Computed properties of BaCdZnBi2 (Cmc21)

BaCdZnBi2 was modelled from BaCaZnBi2 (Cmc21) by replacing Ca by Cd.

How was it computed?
The geometry is from r2SCAN (VASP, 520 eV cutoff) under symmetry constraints. Single-point runs followed with optB88-vdW (VASP). Values from PBEsol (GPAW) and the machine-learned potential MACE-MPA-0 follow a separate relaxation.

Computing times, on virtual CPUs of a shared Intel Xeon server
Method | k-points | One run
r2SCAN (VASP) | 6×4×6 | not given
r2SCAN (GPAW) | 6×4×6 | 9.6 min on 8 CPUs
PBEsol (GPAW) | 6×4×6 | 2.7 min on 8 CPUs
optB88-vdW (VASP) | 6×4×6 | not given
mTASK (VASP) | 6×4×6 | not given
HSE06 (VASP) | 4×2×4 | not given
MACE-MPA-0 | n/a | under 1 s on 1 CPU
One run is the wall time to compute the 10-atom cell from scratch, at fixed geometry with those k-points, plus any analysis of its bands, orbitals and charges, which differs between methods.

A machine-learned potential finds that this structure, once disturbed, distorts and gains at least 11 meV per atom. The density of states is a broadened average over interpolated bands, and can be 20% or more from the value at the Fermi level itself.

Where are the atoms?
The crystal is orthorhombic (Cmc21). Its primitive cell in extended XYZ format, in Å:
10
Lattice="4.5917 0 0 0 0 7.2379 2.2959 -9.6195 0" pbc="T T T"
Cd 2.296 -8.945 6.002
Cd 4.592 -0.674 2.383
Zn 2.296 -2.049 4.661
Zn 4.592 -7.571 1.042
Ba 2.296 -6.051 3.632
Ba 4.592 -3.568 0.014
Bi 2.296 -6.284 0.057
Bi 4.592 -3.336 3.676
Bi 2.296 -0.857 0.051
Bi 4.592 -8.762 3.67

What is known of its stability?
At 0 K, MACE-MPA-0 finds no imaginary vibration in a supercell of 40 atoms.

What does the calculation predict?
Formation energy (eV/atom): r2SCAN gives −0.434, PBEsol gives −0.331, MACE-MPA-0 gives −0.352
Volume per atom (Å³): r2SCAN gives 31.97, PBEsol gives 30.69, MACE-MPA-0 gives 32.70
Bulk modulus (GPa): MACE-MPA-0 gives 32
Density of states at E_F (states/eV per atom): r2SCAN gives 0.19, PBEsol gives 0.26, optB88-vdW gives 0.26

It has no band gap in r2SCAN.